Ag2VNbO6 (Fm-3m)

This crystal was modelled from Li2TaNbO6 (Fm-3m; itself made from K2TaNbO6 by substitution) by replacing Ta by V, then replacing Li by Ag.

Method
r2SCAN: meta-GGA DFT (VASP), gave the structure
HSE06: hybrid DFT (Quantum ESPRESSO), at the r2SCAN geometry
PBEsol: plane-wave DFT (VASP), relaxed for itself

Computing times, on virtual CPUs of a shared Intel Xeon server
Method | k-points | One run
r2SCAN (VASP) | 6×6×6 | not given
PBEsol (VASP) | 6×6×6 | not given
rSCAN (VASP) | 6×6×6 | not given
HSE06 (Quantum ESPRESSO) | 3×3×3 | 9.9 min on 12 CPUs
One run is the wall time to compute the 10-atom cell from scratch, at fixed geometry with those k-points, plus any analysis of its bands, orbitals and charges, which differs between methods.

A machine-learned potential finds that this structure, once disturbed, distorts and gains at least 47 meV per atom. The HSE06 k-mesh misses a band edge, which was reached by a step of 0.13 eV along the r2SCAN bands.

Structure
The crystal is cubic (Fm-3m). Its primitive cell in POSCAR format:
Ag2VNbO6
1.0
0 3.8553 3.8553
3.8553 0 3.8553
3.8553 3.8553 0
Ag O Nb V
2 6 1 1
Direct
0.25 0.25 0.25
0.75 0.75 0.75
0.743 0.257 0.257
0.257 0.743 0.743
0.257 0.743 0.257
0.743 0.257 0.743
0.257 0.257 0.743
0.743 0.743 0.257
0 0 0
0.5 0.5 0.5

Stability
At 0 K, PBEsol finds it unstable, with imaginary vibration at the zone centre (down to 325i cm⁻¹).

Properties
Property | Method and value
Band gap (eV) | r2SCAN gives 0.61, HSE06 gives 1.42, PBEsol gives 0.35
Formation energy (eV/atom) | r2SCAN gives −1.898, PBEsol gives −1.713
Volume per atom (Å³) | r2SCAN gives 11.46, PBEsol gives 11.35
Bulk modulus (GPa) | PBEsol gives 213
Harmonic-mean electron mass (m_e) | r2SCAN gives 0.355, PBEsol gives 0.269

In r2SCAN the gap is direct; the valence edge is mainly O p and Ag d; the conduction edge is mainly V d and Nb d.